Crystal record: PdPtAs4 (P21/c)

This crystal was derived from PtAs2 (Pa-3) by replacing 50% of the Pt by Pd in an ordered pattern.

Method
Structure relaxed by r2SCAN in the program VASP. Also run on that structure: optB88-vdW (VASP). Relaxed separately: PBEsol (GPAW) and the machine-learned potential PET-OMAD-S.

Computing times, on virtual CPUs of a shared Intel Xeon server
Method | k-points | One run
r2SCAN (VASP) | 6×6×6 | not given
r2SCAN (GPAW) | 6×6×6 | 10 min on 8 CPUs
PBEsol (GPAW) | 6×6×6 | 3.6 min on 8 CPUs
optB88-vdW (VASP) | 6×6×6 | not given
LAK (VASP) | 6×6×6 | not given
PET-OMAD-S | n/a | under 1 s on 1 CPU
One run is the wall time to compute the 12-atom cell from scratch, at fixed geometry with those k-points, plus any analysis of its bands, orbitals and charges, which differs between methods.

The density of states is a broadened average over interpolated bands, and can be 20% or more from the value at the Fermi level itself.

Properties
Property | Method and value
Formation energy (eV/atom) | r2SCAN gives −0.485, PBEsol gives −0.444, PET-OMAD-S gives −0.435
Volume per atom (Å³) | r2SCAN gives 18.16, PBEsol gives 17.89, PET-OMAD-S gives 17.93
Bulk modulus (GPa) | PET-OMAD-S gives 130
Density of states within 0.4 eV of E_F (states/eV per atom) | r2SCAN gives 0.12, PBEsol gives 0.15, optB88-vdW gives 0.17

It has no band gap in r2SCAN.

Stability
At 0 K, PET-OMAD-S finds no imaginary vibration at the zone centre.

Structure
{"space_group": "P21/c (No. 14)", "abc_angstrom": [6.019, 6.018, 6.017], "angles": [90, 90.12, 90], "sites": [["As", "4e", 0.6157, 0.1157, 0.1166], ["As", "4e", 0.1165, 0.1164, 0.3847], ["Pd", "2a", 0, 0, 0], ["Pt", "2d", 0.5, 0, 0.5]]}